Relaxed structures: AlCu

Films of AlCu with (11-20) faces were cut to different thicknesses. Each has the bulk's composition, and bare surfaces. Indices refer to the conventional cell of the ordered crystal (R-3m). On the cubic axes of the simpler crystal in which Al and Cu aren't told apart, (11-20) is of the type {110}. The in-plane lattice was held at the bulk's, and all atoms relaxed.

The (11-20) surface of AlCu (R-3m), 4.2 Å film, relaxed in PBE (GPAW):
6
Lattice="4.4327 0.0013 0 -1.7522 4.496 0 0 0 15.7826" pbc="T T F"
Al -0.876 2.248 6.438
Cu 2.216 0.001 6.614
Al 0 0 7.891
Cu 1.34 2.249 7.891
Cu 2.216 0.001 9.169
Al -0.876 2.248 9.345
